Crystal record: BeMnTe2 (I-42d)

This crystal was built from BeZnTe2 (I-42d) by replacing Zn by Mn.

Method
HSE06: hybrid DFT (VASP), gave the structure
r2SCAN: meta-GGA DFT (VASP), relaxed for itself
PBEsol+SOC: plane-wave DFT (VASP), at the HSE06 geometry

Computing times, on virtual CPUs of a shared Intel Xeon server
Method | k-points | One run
HSE06 (VASP) | 3×3×3 | not given
r2SCAN (VASP) | 8×8×8 | not given
PBEsol+SOC (VASP) | 8×8×8 | not given
TASK (GPAW) | 8×8×8 | 11 min on 8 CPUs
TASK (GPAW, second run) | 8×8×8 | 13 min on 8 CPUs
PBEsol+DMFT (w2dynamics) | 6×6×6 | not given
One run is the wall time to compute the 8-atom cell from scratch, at fixed geometry with those k-points, plus any analysis of its bands, orbitals and charges, which differs between methods. Semilocal runs correct the energies, forces and stresses of HSE06 (VASP) for a coarse k-mesh, and a single run's time leaves them out. DMFT's k-points and times are for primitive cells, which can have fewer atoms, and one run covers its bands and all the iterations of its loop.

The formation energy's elemental references include antiferromagnetic fcc Mn. The HSE06 k-mesh is coarse, which can put its gap about 0.05 eV off. Bulk BeMnTe2 was computed with parallel spins. At its relaxed geometry under PBEsol, the lower of two antiparallel starts ends about 155 meV per magnetic atom lower, so the moment, gap and stability given are not the ground state's.

Properties
Band gap (eV): HSE06 gives 1.74, r2SCAN gives 0.91, PBEsol+SOC gives 0.12
Formation energy (eV/atom): HSE06 gives −0.577, r2SCAN gives −0.492
Spin moment per atom (μB): HSE06 gives 1.25, r2SCAN gives 1.25, PBEsol+SOC gives 1.25
Volume per atom (Å³): HSE06 gives 27.08, r2SCAN gives 27.04

In HSE06 the valence edge is mainly Te p; the conduction edge is mainly Mn d. PBEsol in the program VASP disagrees on the formation energy, giving −0.096 eV/atom. The machine-learned potential MACE-MPA-0 disagrees on the formation energy, giving −0.215 eV/atom. Dynamical mean-field theory (PBEsol+DMFT in w2dynamics; U = 6 eV and J = 0.76 eV on Mn d; a static U of 2 eV on Te p) describes the paramagnet at 600 K. Such results depend on U and J, and a gap is typically 0.6 eV off. The paramagnet is an insulator, whose states are 10% Mn d just below the gap and 33% just above. It has a gap of about 2.6 eV and unscreened d moments of up to 4.8 μB.

Stability
At 0 K, the machine-learned potential MACE-MPA-0 finds no imaginary vibration in a supercell of 64 atoms.

Structure
The crystal is tetragonal (I-42d). Its primitive cell in extended XYZ format, in Å:
8
Lattice="-3.0459 3.0459 5.8382 3.0459 -3.0459 5.8382 3.0459 3.0459 -5.8382" pbc="T T T"
Be 3.046 0 2.919
Be 0 0 5.838
Mn 0 3.046 2.919
Mn 0 0 0
Te 1.523 1.266 4.379
Te 4.311 1.523 1.46
Te 1.523 1.78 -1.46
Te -1.266 1.523 7.298